Relaxed structures: C8H6N2O2S4

Hydrostatic pressure was applied to C8H6N2O2S4. The atoms and the lattice relaxed at each pressure.

C8H6N2O2S4 (P-1), relaxed in r2SCAN+rVV10 (our DFT code):
{"group": "P-1", "cell": {"a": 4.706, "b": 5.448, "c": 10.538, "alpha": 82.8, "beta": 81.92, "gamma": 86.37}, "sites": [["C", "2i", 0.0589, 0.4283, 0.7554], ["C", "2i", 0.2532, 0.028, 0.853], ["C", "2i", 0.4158, 0.4729, 0.5571], ["C", "2i", 0.4617, 0.2437, 0.6423], ["H", "2i", 0.0538, 0.9314, 0.8633], ["H", "2i", 0.2719, 0.1005, 0.9431], ["H", "2i", 0.4362, 0.9031, 0.8273], ["N", "2i", 0.2529, 0.2317, 0.7498], ["O", "2i", 0.345, 0.9118, 0.3779], ["S", "2i", 0.1267, 0.6512, 0.6206], ["S", "2i", 0.2055, 0.5373, 0.1278]]}

C8H6N2O2S4 (P-1), at 1.5 GPa, relaxed in r2SCAN+rVV10 (our DFT code):
{"group": "P-1", "cell": {"a": 4.574, "b": 5.348, "c": 10.125, "alpha": 83.26, "beta": 84.37, "gamma": 86.47}, "sites": [["C", "2i", 0.0526, 0.432, 0.7567], ["C", "2i", 0.2473, 0.0228, 0.8594], ["C", "2i", 0.4147, 0.4734, 0.5578], ["C", "2i", 0.458, 0.2384, 0.6447], ["H", "2i", 0.0419, 0.9269, 0.8677], ["H", "2i", 0.2707, 0.0976, 0.9531], ["H", "2i", 0.4322, 0.8932, 0.8352], ["N", "2i", 0.2461, 0.2283, 0.7525], ["O", "2i", 0.347, 0.9227, 0.3744], ["S", "2i", 0.1258, 0.66, 0.6203], ["S", "2i", 0.2141, 0.5318, 0.1254]]}

C8H6N2O2S4 (P-1), at 3 GPa, relaxed in HSE06+D3 (VASP):
{"group": "P-1", "cell": {"a": 4.523, "b": 5.41, "c": 9.869, "alpha": 82.11, "beta": 86.41, "gamma": 84.53}, "sites": [["C", "2i", 0.0516, 0.4416, 0.754], ["C", "2i", 0.2386, 0.0232, 0.8603], ["C", "2i", 0.4134, 0.4754, 0.5572], ["C", "2i", 0.4537, 0.2368, 0.646], ["H", "2i", 0.0313, 0.9358, 0.8627], ["H", "2i", 0.2605, 0.09, 0.9577], ["H", "2i", 0.4251, 0.8895, 0.8394], ["N", "2i", 0.2415, 0.2309, 0.7522], ["O", "2i", 0.352, 0.9294, 0.3716], ["S", "2i", 0.1275, 0.6682, 0.6172], ["S", "2i", 0.2111, 0.5176, 0.1287]]}

C8H6N2O2S4 (P-1), at 3 GPa, relaxed in rVV10 (our DFT code):
{"group": "P-1", "cell": {"a": 4.525, "b": 5.281, "c": 9.975, "alpha": 83.83, "beta": 85.46, "gamma": 86.43}, "sites": [["C", "2i", 0.0475, 0.4369, 0.7586], ["C", "2i", 0.2467, 0.0209, 0.8637], ["C", "2i", 0.4137, 0.4736, 0.5582], ["C", "2i", 0.4563, 0.2357, 0.6459], ["H", "2i", 0.0383, 0.924, 0.8715], ["H", "2i", 0.2737, 0.0992, 0.9589], ["H", "2i", 0.4339, 0.8883, 0.8397], ["N", "2i", 0.2428, 0.2276, 0.7546], ["O", "2i", 0.3458, 0.9307, 0.3732], ["S", "2i", 0.1232, 0.6684, 0.6205], ["S", "2i", 0.219, 0.5238, 0.1214]]}

C8H6N2O2S4 (P-1), at 3 GPa, relaxed in r2SCAN+D3(BJ) (our DFT code):
{"group": "P-1", "cell": {"a": 4.511, "b": 5.394, "c": 9.691, "alpha": 82.13, "beta": 88.21, "gamma": 84.61}, "sites": [["C", "2i", 0.0461, 0.4442, 0.7525], ["C", "2i", 0.2302, 0.022, 0.8622], ["C", "2i", 0.4123, 0.4755, 0.5571], ["C", "2i", 0.4474, 0.2347, 0.6468], ["H", "2i", 0.0216, 0.9361, 0.8621], ["H", "2i", 0.2538, 0.0905, 0.9612], ["H", "2i", 0.4159, 0.8874, 0.8427], ["N", "2i", 0.2329, 0.2305, 0.7517], ["O", "2i", 0.3612, 0.935, 0.3679], ["S", "2i", 0.1306, 0.6752, 0.6153], ["S", "2i", 0.2181, 0.516, 0.1307]]}

C8H6N2O2S4 (P-1), at 3 GPa, relaxed in r2SCAN+rVV10 (our DFT code):
{"group": "P-1", "cell": {"a": 4.494, "b": 5.41, "c": 9.643, "alpha": 81.96, "beta": 88.79, "gamma": 84.48}, "sites": [["C", "2i", 0.045, 0.4448, 0.7518], ["C", "2i", 0.2273, 0.0212, 0.8619], ["C", "2i", 0.4118, 0.4756, 0.5569], ["C", "2i", 0.4459, 0.2345, 0.6467], ["H", "2i", 0.0175, 0.9365, 0.8603], ["H", "2i", 0.2507, 0.0882, 0.9619], ["H", "2i", 0.4138, 0.8862, 0.8431], ["N", "2i", 0.2308, 0.2304, 0.7511], ["O", "2i", 0.3627, 0.9358, 0.3675], ["S", "2i", 0.1309, 0.6765, 0.6147], ["S", "2i", 0.2192, 0.5155, 0.1314]]}

C8H6N2O2S4 (P-1), at 6 GPa, relaxed in rVV10 (our DFT code):
{"group": "P-1", "cell": {"a": 4.411, "b": 5.352, "c": 9.405, "alpha": 98.09, "beta": 91.0, "gamma": 95.96}, "sites": [["C", "2i", 0.0391, 0.5478, 0.7526], ["C", "2i", 0.2216, 0.9831, 0.8665], ["C", "2i", 0.4098, 0.5239, 0.557], ["C", "2i", 0.4427, 0.7688, 0.6486], ["H", "2i", 0.0054, 0.065, 0.8609], ["H", "2i", 0.2484, 0.9174, 0.9702], ["H", "2i", 0.411, 0.1229, 0.8497], ["N", "2i", 0.2255, 0.7697, 0.7533], ["O", "2i", 0.3629, 0.0534, 0.3642], ["S", "2i", 0.1286, 0.3123, 0.6131], ["S", "2i", 0.2233, 0.4929, 0.1276]]}

C8H6N2O2S4 (P-1), at 6 GPa, relaxed in r2SCAN+rVV10 (our DFT code):
{"group": "P-1", "cell": {"a": 4.407, "b": 5.314, "c": 9.311, "alpha": 98.12, "beta": 91.34, "gamma": 95.84}, "sites": [["C", "2i", 0.0395, 0.5494, 0.7509], ["C", "2i", 0.2201, 0.984, 0.8658], ["C", "2i", 0.4097, 0.5237, 0.5567], ["C", "2i", 0.4414, 0.7702, 0.6485], ["H", "2i", 0.0053, 0.0667, 0.8596], ["H", "2i", 0.2459, 0.9165, 0.9697], ["H", "2i", 0.4094, 0.1233, 0.8499], ["N", "2i", 0.2239, 0.7715, 0.7518], ["O", "2i", 0.3659, 0.053, 0.3632], ["S", "2i", 0.1301, 0.3134, 0.6123], ["S", "2i", 0.2233, 0.4897, 0.1306]]}
